Zn3HgCd4Te8 (C2)

Zn3HgCd4Te8 was derived from MgCdTe2 (P-4m2; itself made from CdTe by substitution) by replacing Mg by Zn, then relaxing it anew from a structure of space group I-42d, then replacing 25% of the Zn by Hg in an ordered pattern.

The geometry is from PBEsol (VASP, 450 eV cutoff) under symmetry constraints. Values from the machine-learned potential PET-OMat-S follow a separate relaxation.

Computing times, on virtual CPUs of a shared server
Method | k-points | One run
PBEsol (VASP) | 3×3×3 | 4.8 min on 2 CPUs
PET-OMat-S | n/a | under 1 s on 1 CPU
One run is the wall time to compute the 16-atom cell from scratch, at fixed geometry with those k-points, plus any analysis of its bands, orbitals and charges, which differs between methods.

Spin-orbit coupling is left out of the properties listed below, though the crystal holds Hg and Te.

Property | Method and value
Band gap (eV) | PBEsol gives 0.59
Formation energy (eV/atom) | PBEsol gives −0.348, PET-OMat-S gives −0.423
Volume per atom (Å³) | PBEsol gives 31.75, PET-OMat-S gives 33.71
Bulk modulus (GPa) | PET-OMat-S gives 37

In PBEsol the gap is direct in this ordered cell; the valence edge is mainly Te p; the conduction edge is mainly Te s, Cd s and Zn s.

At 0 K, PET-OMat-S finds no imaginary vibration in a supercell of 64 atoms. Its PBEsol energy of mixing from ZnCdTe2 and HgCdTe2 in the I-42d structure is +3 meV/atom.

data_Zn3HgCd4Te8
_symmetry_space_group_name_H-M 'C2'
_symmetry_Int_Tables_number 5
_cell_length_a 8.977
_cell_length_b 12.609
_cell_length_c 8.976
_cell_angle_alpha 90
_cell_angle_beta 90.01
_cell_angle_gamma 90
loop_
_atom_site_label
_atom_site_fract_x
_atom_site_fract_y
_atom_site_fract_z
Hg1 0 0.5006 0
Zn1 0 0.9993 0.5
Zn2 0.2504 0.25 0.2549
Cd1 0 0.9989 0
Cd2 0 0.5014 0.5
Cd3 0.2524 0.25 0.7458
Te1 0.2499 0.1327 0.0121
Te2 0.2388 0.1228 0.4883
Te3 0.0112 0.3694 0.251
Te4 0.4873 0.3749 0.262